Sb2AsClBr2 (Pmn21)

The starting structure is that of SbSeI (Pnma), with Se replaced by equal parts of As and Cl and I replaced by Br in one ordered arrangement.

PBE+D3(BJ): plane-wave DFT (VASP), gave the structure
HSE06@PBE: hybrid DFT (GPAW), at the PBE+D3(BJ) geometry
MACE-MPA-0+D3(BJ): machine-learned potential, relaxed for itself

Computing times, on virtual CPUs of a shared server
Method | k-points | One run
PBE+D3(BJ) (VASP) | 6×3×3 | not given
MS2 (VASP) | 6×3×3 | not given
HSE06@PBE (GPAW) | 4×2×2 | 4.4 min on 4 CPUs
MACE-MPA-0+D3(BJ) | n/a | under 1 s on 1 CPU
One run is the wall time to compute the 12-atom cell from scratch, at fixed geometry with those k-points, plus any analysis of its bands, orbitals and charges, which differs between methods.

The HSE06@PBE k-mesh misses a band edge, which was reached by a step of 0.30 eV along the PBE+D3(BJ) bands. The formation energy's elemental references include the Br2 molecule. A review of the runs doubts the band gap and formation energy, as the cell's symmetry or starting geometry may have kept it from a lower structure.

data_Sb2AsClBr2
_symmetry_space_group_name_H-M 'Pmn21'
_symmetry_Int_Tables_number 31
_cell_length_a 4.072
_cell_length_b 8.75
_cell_length_c 9.298
_cell_angle_alpha 90
_cell_angle_beta 90
_cell_angle_gamma 90
loop_
_atom_site_label
_atom_site_fract_x
_atom_site_fract_y
_atom_site_fract_z
Cl1 0 0.908 0.9459
As1 0 0.4331 0.554
Br1 0 0.768 0.3372
Br2 0 0.2225 0.1667
Sb1 0 0.1467 0.6434
Sb2 0 0.6129 0.8529

At 0 K, PBE+D3(BJ) finds a vibration that is very soft or unstable.

Property | Method and value
Band gap (eV) | PBE+D3(BJ) gives 0.09, HSE06@PBE gives 0.47
Formation energy (eV/atom) | PBE+D3(BJ) gives −0.451, MACE-MPA-0+D3(BJ) gives −0.504
Volume per atom (Å³) | PBE+D3(BJ) gives 27.61, MACE-MPA-0+D3(BJ) gives 28.65
Highest TO phonon at Γ (cm⁻¹) | PBE+D3(BJ) gives 219, MACE-MPA-0+D3(BJ) gives 200